Relaxed structures: Ba2Au3InGa4

One point defect at a time was put into Ba2Au3InGa4: Ba vacancy; Au vacancy (5-fold site). The perfect cell has 30 atoms. Its lattice was held, and the atoms relaxed.

Ba2Au3InGa4 (P-4m2), relaxed in r2SCAN:
{"group": "P-4m2", "cell": {"a": 4.626, "c": 10.913}, "sites": [["Au", "1a", 0, 0, 0], ["Au", "2g", 0, 0.5, 0.3809], ["Ba", "2g", 0, 0.5, 0.744], ["Ga", "1c", 0.5, 0.5, 0.5], ["Ga", "1d", 0, 0, 0.5], ["Ga", "2g", 0, 0.5, 0.1397], ["In", "1b", 0.5, 0.5, 0]]}

Ba2Au3InGa4 (P-4m2), relaxed in PBEsol:
{"group": "P-4m2", "cell": {"a": 4.576, "c": 10.821}, "sites": [["Au", "1a", 0, 0, 0], ["Au", "2g", 0, 0.5, 0.3799], ["Ba", "2g", 0, 0.5, 0.7439], ["Ga", "1c", 0.5, 0.5, 0.5], ["Ga", "1d", 0, 0, 0.5], ["Ga", "2g", 0, 0.5, 0.1406], ["In", "1b", 0.5, 0.5, 0]]}

A neutral Ba vacancy in Ba2Au3InGa4 (P-4m2), 30-atom cell, relaxed in r2SCAN:
29
Lattice="4.626 4.626 0 -9.2521 4.626 0 0 0 10.9125" pbc="T T T"
In -2.313 6.939 0.006
In -2.175 2.285 0.1
In 2.175 2.341 0.1
Ga -6.986 4.65 1.542
Ga -2.266 4.602 1.542
Ga 2.313 4.626 1.605
Ba -4.609 2.305 2.779
Ba -4.643 6.947 2.779
Au -6.921 4.604 4.137
Au -2.331 4.648 4.137
Au 2.313 4.626 4.186
Ga 0.025 0.082 5.381
Ga -2.231 2.346 5.383
Ga 2.231 2.28 5.383
Ga -0.025 4.544 5.381
Ga -4.626 4.626 5.452
Ga -2.313 6.939 5.453
Au 0.018 6.924 6.743
Au -4.644 6.954 6.743
Au 0 2.313 6.777
Ba -6.93 4.61 8.13
Ba -2.322 4.642 8.13
Ba 2.313 4.626 8.098
Ga -4.565 2.303 9.445
Ga 0 2.313 9.356
Ga -4.687 6.949 9.445
Au -0.005 0.033 10.897
Au -4.626 4.626 10.882
Au 0.005 4.593 10.897

A neutral Ba vacancy in Ba2Au3InGa4 (P-4m2), 30-atom cell, relaxed in PBEsol:
29
Lattice="4.5759 4.5759 0 -9.1519 4.5759 0 0 0 10.8213" pbc="T T T"
In -2.288 6.864 -0.001
In -2.171 2.256 0.079
In 2.171 2.32 0.079
Ga -2.236 4.549 1.527
Ga -6.916 4.602 1.527
Ga 2.288 4.576 1.602
Ba -4.567 2.287 2.755
Ba -4.584 6.865 2.755
Au -6.844 4.552 4.089
Au -2.308 4.6 4.089
Au 2.288 4.576 4.151
Ga 0.028 0.056 5.354
Ga -2.231 2.324 5.35
Ga 2.231 2.252 5.35
Ga -0.028 4.52 5.354
Ga -4.576 4.576 5.416
Ga -2.288 6.864 5.415
Au 0 2.288 6.714
Au -4.591 6.874 6.707
Au 0.015 6.854 6.707
Ba 2.288 4.576 8.024
Ba -6.858 4.56 8.064
Ba -2.294 4.592 8.064
Ga -4.52 2.282 9.343
Ga 0 2.288 9.267
Ga -4.632 6.87 9.343
Au -0.019 0.024 10.808
Au -4.576 4.576 10.804
Au 0.019 4.552 10.808

A neutral Au vacancy (5-fold site) in Ba2Au3InGa4 (P-4m2), 30-atom cell, relaxed in r2SCAN:
29
Lattice="4.626 4.626 0 -9.2521 4.626 0 0 0 10.9125" pbc="T T T"
In -2.515 2.41 0.014
Au -0.068 4.761 0.013
In -6.737 6.842 0.014
Au -4.559 9.117 0.013
Ga 2.313 4.626 1.391
Ga -6.894 4.592 1.586
Ga -2.358 4.66 1.586
Ba 0 2.313 2.621
Ba -4.62 6.947 2.896
Ba -0.006 6.931 2.896
Au 2.313 4.626 3.989
Au -2.242 4.556 4.233
Au -7.01 4.696 4.233
Ga -0.101 0.245 5.491
Ga -2.062 2.21 5.498
Ga 2.062 2.416 5.498
Ga 0.101 4.381 5.491
Ga -4.626 4.626 5.471
Ga -2.313 6.939 5.475
Au 0.105 6.841 6.625
Au -4.731 7.037 6.625
Ba -2.246 4.565 8.054
Ba -7.006 4.687 8.054
Ba 2.313 4.626 8.233
Ga -4.685 2.378 9.253
Ga -4.567 6.874 9.253
Ga 0 2.313 9.745
Au -4.626 4.626 10.858
In -2.313 6.939 10.89

A neutral Au vacancy (5-fold site) in Ba2Au3InGa4 (P-4m2), 30-atom cell, relaxed in PBEsol:
29
Lattice="4.5759 4.5759 0 -9.1519 4.5759 0 0 0 10.8213" pbc="T T T"
In -2.467 2.377 0.009
Au -0.064 4.696 0.005
In -6.685 6.774 0.009
Au -4.512 9.032 0.005
Ga 2.288 4.576 1.403
Ga -6.822 4.541 1.579
Ga -2.33 4.61 1.579
Ba 0 2.288 2.607
Ba -4.578 6.877 2.87
Ba 0.002 6.851 2.87
Au 2.288 4.576 3.99
Au -2.232 4.519 4.178
Au -6.92 4.632 4.178
Ga -4.576 4.576 5.427
Ga -2.288 6.864 5.428
Ga -0.075 0.245 5.457
Ga -2.038 2.211 5.465
Ga 2.038 2.365 5.465
Ga 0.075 4.331 5.457
Au 0.105 6.764 6.578
Au -4.681 6.964 6.578
Ba -2.236 4.526 7.993
Ba -6.916 4.626 7.993
Ba 2.288 4.576 8.152
Ga -4.632 2.343 9.17
Ga -4.52 6.809 9.17
Ga 0 2.288 9.587
Au -4.576 4.576 10.776
In -2.288 6.864 10.801
